Crystal record: Fe4Co2PdNi (P4mm)

The starting structure is that of CoFe (Pm-3m), with 1/4 of the Co replaced by Pd and 1/4 of the Co replaced by Ni in one ordered arrangement.

How was it computed?
The geometry is from PBEsol (VASP, 450 eV cutoff) under symmetry constraints. Values from the machine-learned potential MACE-MPA-0 follow a separate relaxation.

Computing times, on virtual CPUs of a shared Intel Xeon server
Method | k-points | One run
PBEsol (VASP) | 14×14×3 | 2.4 min on 4 CPUs
MACE-MPA-0 | n/a | under 1 s on 1 CPU
One run is the wall time to compute the 8-atom cell from scratch, at fixed geometry with those k-points, plus any analysis of its bands, orbitals and charges, which differs between methods.

The density of states is a broadened average over interpolated bands, and can be 20% or more from the value at the Fermi level itself. The spins were started parallel, and another order may lie lower.

What does the calculation predict?
Property | Method and value
Formation energy (eV/atom) | PBEsol gives 0.011, MACE-MPA-0 gives −0.004
Spin moment per atom (μB) | PBEsol gives 1.92
Volume per atom (Å³) | PBEsol gives 11.54, MACE-MPA-0 gives 12.32
Bulk modulus (GPa) | MACE-MPA-0 gives 176
Density of states at E_F (states/eV per atom) | PBEsol gives 0.95

It has no band gap in PBEsol. The force field EAM has no result, as it relaxes the parent to another structure.

What is known of its stability?
At 0 K, MACE-MPA-0 finds no imaginary vibration in a supercell of 32 atoms.

Where are the atoms?
The crystal is tetragonal (P4mm). Its primitive cell in POSCAR format:
Fe4Co2PdNi
1.0
1.8899 0 1.8899
1.8899 0 -1.8899
0 12.9288 0
Fe Co Ni Pd
4 2 1 1
Direct
0 0 0.9948
0 0 0.7627
0 0 0.5146
0 0 0.2281
0.5 0.5 0.8808
0.5 0.5 0.1076
0.5 0.5 0.6398
0.5 0.5 0.3716